Relaxed structures: GeSb2SeTe3

In GeSb2SeTe3, every Sb atom was replaced by Sc or Bi. Each began in the structure of GeSb2SeTe3, and the atoms and the lattice relaxed within its symmetry.

GeSb2SeTe3 (R3m), relaxed in vdW-DF (SIESTA):
{"group": "R3m", "cell": {"a": 4.347, "c": 44.553}, "sites": [["Ge", "3a", 0, 0, 0.4303], ["Sb", "3a", 0, 0, 0.5789], ["Sb", "3a", 0, 0, 0.9965], ["Se", "3a", 0, 0, 0.2885], ["Te", "3a", 0, 0, 0.13], ["Te", "3a", 0, 0, 0.7033], ["Te", "3a", 0, 0, 0.8725]]}

GeSc2SeTe3 (R3m), relaxed in rev-vdW-DF2 (VASP):
{"group": "R3m", "cell": {"a": 3.984, "c": 41.148}, "sites": [["Ge", "3a", 0, 0, 0.5716], ["Sc", "3a", 0, 0, 0.006], ["Sc", "3a", 0, 0, 0.419], ["Se", "3a", 0, 0, 0.7118], ["Te", "3a", 0, 0, 0.1258], ["Te", "3a", 0, 0, 0.298], ["Te", "3a", 0, 0, 0.8678]]}

GeSc2SeTe3 (R3m), relaxed in vdW-DF (SIESTA):
{"group": "R3m", "cell": {"a": 4.118, "c": 45.11}, "sites": [["Ge", "3a", 0, 0, 0.4306], ["Sc", "3a", 0, 0, 0.5822], ["Sc", "3a", 0, 0, 0.9925], ["Se", "3a", 0, 0, 0.2877], ["Te", "3a", 0, 0, 0.1319], ["Te", "3a", 0, 0, 0.6955], ["Te", "3a", 0, 0, 0.8797]]}

GeBi2SeTe3 (R3m), relaxed in rev-vdW-DF2 (VASP):
{"group": "R3m", "cell": {"a": 4.29, "c": 41.162}, "sites": [["Bi", "3a", 0, 0, 0.0006], ["Bi", "3a", 0, 0, 0.4246], ["Ge", "3a", 0, 0, 0.5701], ["Se", "3a", 0, 0, 0.7114], ["Te", "3a", 0, 0, 0.1346], ["Te", "3a", 0, 0, 0.2896], ["Te", "3a", 0, 0, 0.8691]]}

GeBi2SeTe3 (R3m), relaxed in vdW-DF (SIESTA):
{"group": "R3m", "cell": {"a": 4.417, "c": 44.771}, "sites": [["Bi", "3a", 0, 0, 0.5777], ["Bi", "3a", 0, 0, 0.9976], ["Ge", "3a", 0, 0, 0.4307], ["Se", "3a", 0, 0, 0.2886], ["Te", "3a", 0, 0, 0.1295], ["Te", "3a", 0, 0, 0.7051], ["Te", "3a", 0, 0, 0.8709]]}
